Relaxed structures: In2Ga4N3As3

The amount of S in In2Ga4N3As3 was varied, by putting it in place of one As atom (4-fold site) in cells of 36 and 24 atoms. In each cell the atoms and the lattice relaxed.

In2Ga4N3As3 (Cm), relaxed in r2SCAN (VASP):
{"group": "Cm", "cell": {"a": 12.845, "b": 3.698, "c": 9.633, "beta": 109.2}, "sites": [["As", "2a", 0.0555, 0.5, 0.7653], ["As", "2a", 0.2183, 0, 0.4939], ["As", "2a", 0.3684, 0.5, 0.3522], ["Ga", "2a", 0.1277, 0, 0.1846], ["Ga", "2a", 0.2239, 0.5, 0.9725], ["Ga", "2a", 0.2655, 0.5, 0.6592], ["Ga", "2a", 0.4089, 0, 0.2278], ["In", "2a", 0.0395, 0, 0.576], ["In", "2a", 0.4305, 0, 0.9209], ["N", "2a", 0.0401, 0.5, 0.1516], ["N", "2a", 0.2377, 0, 0.0764], ["N", "2a", 0.334, 0.5, 0.8697]]}

In2Ga4N3As3 (Cm), relaxed in PBEsol (VASP):
{"group": "Cm", "cell": {"a": 12.782, "b": 3.631, "c": 9.683, "beta": 108.7}, "sites": [["As", "2a", 0.0581, 0.5, 0.7652], ["As", "2a", 0.2278, 0, 0.4883], ["As", "2a", 0.3659, 0.5, 0.3604], ["Ga", "2a", 0.1236, 0, 0.184], ["Ga", "2a", 0.225, 0.5, 0.9755], ["Ga", "2a", 0.2596, 0.5, 0.6625], ["Ga", "2a", 0.4054, 0, 0.2245], ["In", "2a", 0.0454, 0, 0.5698], ["In", "2a", 0.4309, 0, 0.9203], ["N", "2a", 0.0372, 0.5, 0.1498], ["N", "2a", 0.238, 0, 0.0799], ["N", "2a", 0.3331, 0.5, 0.8699]]}

In2Ga4N3As3 (Cm), relaxed in optB88-vdW (SIESTA):
{"group": "Cm", "cell": {"a": 13.145, "b": 3.719, "c": 9.941, "beta": 108.95}, "sites": [["As", "2a", 0.0563, 0.5, 0.7667], ["As", "2a", 0.2205, 0, 0.4954], ["As", "2a", 0.3666, 0.5, 0.3561], ["Ga", "2a", 0.1245, 0, 0.1791], ["Ga", "2a", 0.2247, 0.5, 0.972], ["Ga", "2a", 0.266, 0.5, 0.6635], ["Ga", "2a", 0.4076, 0, 0.2262], ["In", "2a", 0.0408, 0, 0.5714], ["In", "2a", 0.4313, 0, 0.9218], ["N", "2a", 0.0381, 0.5, 0.1491], ["N", "2a", 0.2392, 0, 0.0775], ["N", "2a", 0.3344, 0.5, 0.8711]]}

S substituting for As (4-fold site) in In2Ga4N3As3 (Cm), 11.1% S, relaxed in r2SCAN (VASP):
36
Lattice="-6.4098 -5.5349 0.3619 6.4098 -5.5349 -0.3619 -2.6348 0 9.2809" pbc="T T T"
Ga 3.441 -7.38 0.003
Ga 3.453 -3.686 0.069
Ga -2.957 -5.539 0.431
In 0.71 -9.22 0.673
In 0.71 -5.54 0.673
In 0.707 -1.845 0.664
N 1.83 -7.38 1.116
N 1.771 -3.677 1.121
N -4.639 -5.548 1.483
S -1.329 -1.845 2.122
As -1.317 -9.26 2.205
As -1.317 -5.5 2.205
Ga 2.049 -7.38 3.021
Ga 2.116 -3.688 3.014
Ga -4.293 -5.537 3.376
In 4.779 -5.561 3.586
In -1.632 -7.38 3.938
In -1.63 -3.664 3.948
As 2.288 -5.545 4.504
As -4.139 -7.38 4.869
As -4.122 -3.68 4.866
As -0.031 -7.38 5.9
As -0.013 -3.685 5.892
As -6.423 -5.54 6.254
Ga -0.892 -9.223 7.082
Ga -0.892 -5.537 7.082
Ga -0.85 -1.845 7.113
Ga 2.646 -5.531 7.316
Ga -3.77 -7.38 7.678
Ga -3.764 -3.694 7.678
N -2.751 -9.224 7.918
N -2.751 -5.536 7.918
N -2.75 -1.845 7.932
N 0.92 -5.542 8.391
N -5.502 -7.38 8.756
N -5.49 -3.683 8.753

S substituting for As (4-fold site) in In2Ga4N3As3 (Cm), 11.1% S, relaxed in PBEsol (VASP):
36
Lattice="-6.343 -5.5063 0.3585 6.343 -5.5063 -0.3585 -2.604 0 9.2541" pbc="T T T"
Ga 3.411 -7.342 -0.009
Ga 3.432 -3.665 0.056
Ga -2.911 -5.512 0.415
In 0.695 -9.175 0.68
In 0.695 -5.508 0.68
In 0.697 -1.835 0.659
N 1.813 -7.342 1.111
N 1.761 -3.657 1.109
N -4.582 -5.521 1.468
S -1.32 -1.835 2.104
As -1.315 -9.226 2.233
As -1.315 -5.458 2.233
Ga 2.036 -7.342 3.014
Ga 2.148 -3.665 2.993
Ga -4.195 -5.513 3.351
In 4.658 -5.57 3.603
In -1.635 -7.342 3.958
In -1.685 -3.607 3.962
As 2.144 -5.508 4.545
As -4.159 -7.342 4.899
As -4.199 -3.669 4.903
As 0.029 -3.667 5.829
As 0.021 -7.342 5.876
As -6.314 -5.51 6.188
Ga -0.854 -9.183 7.073
Ga -0.854 -5.5 7.073
Ga -0.807 -1.835 7.096
Ga 2.642 -5.502 7.277
Ga -3.703 -7.342 7.636
Ga -3.701 -3.675 7.635
N -2.707 -9.178 7.892
N -2.707 -5.506 7.892
N -2.701 -1.835 7.89
N 0.923 -5.507 8.35
N -5.422 -7.342 8.714
N -5.42 -3.67 8.708

S substituting for As (4-fold site) in In2Ga4N3As3 (Cm), 11.1% S, relaxed in optB88-vdW (SIESTA):
36
Lattice="-6.5288 -5.641 0.3621 6.5288 -5.641 -0.3621 -2.6744 0 9.4517" pbc="T T T"
Ga 3.501 -7.521 0.008
Ga 3.521 -3.757 0.089
Ga -3.008 -5.644 0.451
In 0.707 -9.399 0.684
In 0.707 -5.644 0.684
In 0.71 -1.88 0.671
N 1.85 -7.521 1.119
N 1.792 -3.746 1.133
N -4.736 -5.655 1.495
S -1.356 -1.88 2.164
As -1.34 -9.438 2.258
As -1.34 -5.605 2.258
Ga 2.09 -7.521 3.061
Ga 2.129 -3.757 3.069
Ga -4.399 -5.645 3.431
In 4.878 -5.668 3.672
In -1.642 -7.521 4.021
In -1.65 -3.734 4.034
As 2.335 -5.653 4.587
As -4.194 -3.749 4.95
As -4.192 -7.521 4.957
As 0.008 -7.521 6.009
As 0.023 -3.754 6
As -6.505 -5.647 6.362
Ga -0.899 -9.401 7.199
Ga -0.899 -5.642 7.199
Ga -0.853 -1.88 7.238
Ga 2.705 -5.635 7.471
Ga -3.833 -7.521 7.828
Ga -3.823 -3.766 7.833
N -2.791 -9.401 8.062
N -2.791 -5.641 8.062
N -2.79 -1.88 8.075
N 0.938 -5.647 8.544
N -5.601 -7.521 8.915
N -5.591 -3.755 8.906

S substituting for As (4-fold site) in In2Ga4N3As3 (Cm), 16.7% S, relaxed in r2SCAN (VASP):
24
Lattice="-6.3929 1.8449 0.3678 -0.0011 7.3754 -0.0007 -3.7586 -1.8423 -8.9551" pbc="T T T"
Ga -6.729 0.007 -8.565
Ga -6.727 3.688 -8.52
In -9.433 1.835 -7.944
In -9.453 5.54 -7.91
N -8.402 3.676 -7.467
N -8.349 0.013 -7.443
S -5.071 -0.007 -6.83
As -5.084 3.698 -6.737
Ga -8.073 3.69 -5.573
Ga -8.086 7.374 -5.546
In -5.389 1.823 -5.01
In -5.373 5.552 -4.98
As -7.878 1.842 -4.075
As -7.867 5.534 -4.073
As -3.768 1.827 -3.063
As -3.772 5.552 -3.008
Ga -4.635 3.677 -1.849
Ga -4.627 7.392 -1.804
Ga -1.123 -0.005 -1.588
Ga -1.127 3.696 -1.61
N -6.508 3.673 -0.995
N -6.499 7.393 -0.992
N -2.865 3.673 -0.527
N -2.856 7.395 -0.505

S substituting for As (4-fold site) in In2Ga4N3As3 (Cm), 16.7% S, relaxed in PBEsol (VASP):
24
Lattice="-6.3064 1.8382 0.3486 0.0025 7.3615 -0.0011 -3.7339 -1.8403 -8.9191" pbc="T T T"
Ga -6.66 0.002 -8.566
Ga -6.664 3.679 -8.537
In -9.348 1.83 -7.928
In -9.386 5.531 -7.87
N -8.331 3.67 -7.468
N -8.273 0.01 -7.433
S -5.049 -0.016 -6.811
As -5.094 3.694 -6.665
Ga -7.896 3.683 -5.595
Ga -7.972 7.365 -5.543
In -5.327 1.779 -4.971
In -5.338 5.578 -4.924
As -7.836 1.846 -4.034
As -7.863 5.52 -4.032
As -3.647 1.808 -3.065
As -3.666 5.534 -3.005
Ga -4.558 3.658 -1.859
Ga -4.544 7.371 -1.793
Ga -1.098 -0.005 -1.606
Ga -1.099 3.691 -1.629
N -6.413 3.661 -1.03
N -6.407 7.377 -1.01
N -2.818 3.665 -0.552
N -2.801 7.377 -0.522

S substituting for As (4-fold site) in In2Ga4N3As3 (Cm), 16.7% S, relaxed in optB88-vdW (SIESTA):
24
Lattice="-6.5001 1.8819 0.3713 -0.001 7.5241 -0.0014 -3.8265 -1.8787 -9.1289" pbc="T T T"
Ga -6.848 0.009 -8.732
Ga -6.842 3.763 -8.673
In -9.61 1.877 -8.108
In -9.635 5.652 -8.068
N -8.512 0.015 -7.613
N -8.563 3.752 -7.626
S -5.164 -0.009 -6.955
As -5.174 3.776 -6.853
Ga -8.223 3.765 -5.691
Ga -8.233 7.53 -5.679
In -5.459 1.86 -5.096
In -5.454 5.665 -5.06
As -8.001 1.881 -4.166
As -8.005 5.654 -4.165
As -3.798 1.859 -3.113
As -3.8 5.659 -3.063
Ga -4.715 3.748 -1.899
Ga -4.705 7.534 -1.85
Ga -1.144 -0.008 -1.605
Ga -1.148 3.771 -1.634
N -6.619 3.746 -1.02
N -6.608 7.54 -1.015
N -2.923 3.749 -0.542
N -2.913 7.543 -0.517
